Magnetic moments of K2NiVF8 (P2/c)

The starting structure is that of CsVF4 (P2/c), with the V on one of its sites replaced by Ni, and Cs replaced by K.

Method
VASP relaxed the atoms and the lattice in PBE+U, with PBE PAW potentials (F, K_sv, V_pv, Ni_pv), a 520 eV cutoff, Gaussian smearing of 0.05 eV, U = 3.25 eV on V d, U = 6.2 eV on Ni d and 4×4×3 k-points along the computed cell's own vectors. r2SCAN was run once at that geometry, with no U, from the same starting spins. The spins are collinear and spin–orbit coupling is left out, so no moment has an orbital part. An atom's moment is the part within a sphere round it, so the atoms' moments needn't add up to the cell's. In a test, such moments on V to Ni lay typically 0.2 to 0.4 μB from measured ordered moments. In a test, a search of spin orders like the one below ended with antiparallel spins for three in four known antiferromagnets, and with parallel ones for seven in eight ferromagnets.

Computing times, on virtual CPUs of a shared Intel Xeon server
Method | k-points | Work | Runs | Total CPU time
PBE+U (VASP) | 4×4×3 | 1 cell of 24 atoms, relaxed | 31 | 74 h
r2SCAN (VASP) | 4×4×3 | 1 cell of 24 atoms, fixed geometry | 1 | 4.3 h
A total includes any relaxation, mostly from another method's geometry, and further runs for band edges, spin states, other properties or references, whose cells and meshes can differ.

The relaxed crystal lies within 0.1 Å of the higher symmetry Cmme. In a test of crystals so near a higher symmetry, about one in twenty had stopped over 1 meV per atom short of its minimum. The PBE+U formation energy is against the pure elements, each relaxed by the same method but with no U on V or Ni. It includes the fitted corrections of Wang et al. (2021) that the Materials Project uses: −0.462 eV for each F, −1.700 eV for each V and −2.541 eV for each Ni. In a test on known compounds, such values lay typically 0.05 eV per atom from measured enthalpies, and over 0.18 in one case of ten. It doesn't show whether the crystal is stable against other compounds.

Structure
The crystal is monoclinic (P2/c). Its 24-atom cell in extended XYZ format, in Å:
24
Lattice="7.7467 0 0.0422 0 6.0426 0 -7.6579 0 7.702" pbc="T T T"
F 3.841 5.475 2.064
F 0.076 5.475 1.83
F -3.753 0.568 5.681
F 0.013 0.568 5.915
F -1.741 5.476 7.656
F -1.999 5.476 3.939
F 1.83 0.566 0.088
F 2.088 0.566 3.805
F -4.228 4.242 7.283
F 3.482 4.325 4.327
F -7.222 4.325 7.268
F 0.488 4.242 4.312
F 4.317 1.801 0.461
F -3.393 1.718 3.417
F 7.311 1.718 0.476
F -0.399 1.801 3.432
K -1.914 3.331 1.925
K -5.743 2.711 5.776
K 1.959 3.019 1.947
K -1.87 3.024 5.798
V -3.829 0 3.851
V 0 0 0
Ni 3.873 0 0.021
Ni 0.044 0 3.872

Spin moments in μB, in the same order of atoms:
PBE+U: 0.02 0.02 0.02 0.02 0.02 0.02 0.02 0.02 0.02 −0.02 −0.02 0.02 0.02 −0.02 −0.02 0.02 0.00 0.00 0.00 0.00 1.02 1.02 1.84 1.84
r2SCAN: 0.03 0.03 0.03 0.03 0.03 0.03 0.03 0.03 0.03 −0.03 −0.03 0.03 0.03 −0.03 −0.03 0.03 0.00 0.00 0.00 0.00 1.04 1.04 1.74 1.74

Results
Net spin moment of the 24-atom cell: PBE+U gives 6.00 μB, r2SCAN gives 6.00 μB
Formation energy: PBE+U gives −2.902 eV/atom
Volume: PBE+U gives 15.10 Å³ per atom

In PBE+U the state given has parallel spins, and a gap at the computed k-points. Its spins started with sizes of 3 μB on V and 3 μB on Ni. The crystal was first relaxed from a start with parallel spins, and two other patterns of signs were then tried at that geometry. The first state is the one given. The nearest other had antiparallel spins that don't cancel, with a net moment of 2.00 μB for this cell, and lay 5 meV per atom of Ni or V above it. So small a difference leaves the true order open. The relaxation kept the symmetry of the atoms and their starting spins. Any distortions of under 0.02 Å were then averaged out.